Rb4KH5 (R-3m)

The starting structure is a calculated one from the Alexandria database (agm003655103).

Our DFT code relaxed the cell in HSE06, with our DFT code's soft PAW datasets, plane waves to 420 eV, Gaussian smearing of 0.02 eV. That geometry also served for SCAN (VASP). A copy was also relaxed with r2SCAN (our DFT code) and the machine-learned potential SevenNet-0.

Computing times, on virtual CPUs of a shared AMD EPYC server
Method | k-points | One run
HSE06 (our DFT code) | 6×6×6 | 54 s on 6 CPUs
HSE06 (VASP) | 4×4×4 | not given
r2SCAN (our DFT code) | 6×6×6 | 41 s on 1 CPU
SCAN (VASP) | 6×6×6 | not given
OFR2 (VASP) | 6×6×6 | not given
HISS (our DFT code) | 4×4×4 | 50 s on 2 CPUs
SevenNet-0 | n/a | under 1 s on 1 CPU
One run is the wall time to compute the 10-atom cell from scratch, at fixed geometry with those k-points, plus any analysis of its bands, orbitals and charges, which differs between methods. Semilocal runs correct the energies, forces and stresses of HSE06 (VASP) and HISS (our DFT code) for a coarse k-mesh, and a single run's time leaves them out.

The crystal is trigonal, R-3m (No. 166, hexagonal axes), with a = 4.208 Å, c = 51.595 Å. Its sites are H 3b (0, 0, 1/2), 6c (0, 0, 0.0988), 6c (0, 0, 0.3024); K 3a (0, 0, 0); Rb 6c (0, 0, 0.2006), 6c (0, 0, 0.3983). K has 6 H at 2.91 Å; Rb has 6 H at 2.99 to 3.00 Å.

Band gap (eV): HSE06 gives 3.98, r2SCAN gives 3.39, SCAN gives 3.36
Formation energy (eV/atom): HSE06 gives −0.190, r2SCAN gives −0.264, SevenNet-0 gives −0.197
Volume per atom (Å³): HSE06 gives 26.37, r2SCAN gives 26.14, SevenNet-0 gives 27.14
Bulk modulus (GPa): SevenNet-0 gives 15
Shear modulus (GPa): SevenNet-0 gives 7
Debye temperature from elasticity (K): SevenNet-0 gives 188
Highest TO phonon at Γ (cm⁻¹): SevenNet-0 gives 580

In HSE06 the gap is direct; the valence edge is mainly H s; the conduction edge is mainly Rb d and Rb s. PBEsol in our DFT code disagrees on the highest TO phonon at Γ, giving 739 cm⁻¹.

At 0 K, PBEsol in our DFT code finds no imaginary vibration at the zone centre.